Sn2C3Si3 (Amm2)

This crystal was modelled from Sn2Ge3Si3 (Amm2; itself made from Si by substitution) by replacing Ge by C.

Structure relaxed by r2SCAN in the program VASP. Relaxed separately: PBEsol (VASP) and revTPSS (VASP).

Computing times, on virtual CPUs of a shared Intel Xeon server
Method | k-points | One run
r2SCAN (VASP) | 8×5×5 | not given
r2SCAN (GPAW) | 8×5×5 | 2.1 min on 4 CPUs
PBEsol (VASP) | 8×5×5 | not given
SCAN+rVV10 (VASP) | 8×5×5 | not given
revTPSS (VASP) | 8×5×5 | not given
HSE06 (VASP) | 10×6×6 | not given
One run is the wall time to compute the 8-atom cell from scratch, at fixed geometry with those k-points, plus any analysis of its bands, orbitals and charges, which differs between methods. HSE06 (VASP) takes its exact exchange from every second k-point along each axis.

The cell's proportions changed by 44% as it relaxed. A machine-learned potential finds that this structure, once disturbed, distorts and gains at least 180 meV per atom. The formation energy's elemental references include diamond-cubic C. The density of states is a broadened average over interpolated bands, and can be 20% or more from the value at the Fermi level itself.

The crystal is orthorhombic (Amm2). Its primitive cell in fractional coordinates:
a, b, c = 2.831, 6.883, 6.883 Å; α, β, γ = 65.27°, 90°, 90°
Si 0.5 0.0599 0.5665
Si 0 0.1665 0.1665
Si 0.5 0.5665 0.0599
C 0.5 0.2649 0.2649
C 0 0.6601 0.6601
C 0.5 0.7269 0.7269
Sn 0 0.2991 0.7561
Sn 0 0.7561 0.2991

In r2SCAN it is unstable against its elements.

Method | Formation energy (eV/atom) | Volume per atom (Å³) | Density of states at E_F (states/eV per atom)
r2SCAN | 0.800 | 15.22 | 0.32
PBEsol | 0.706 | 15.01 | 0.32
revTPSS | 0.654 | 14.98 | 0.31

It has no band gap in r2SCAN. It has none in HSE06 either. The machine-learned potential SevenNet-l3i5 has no result, as it relaxes the crystal to another structure.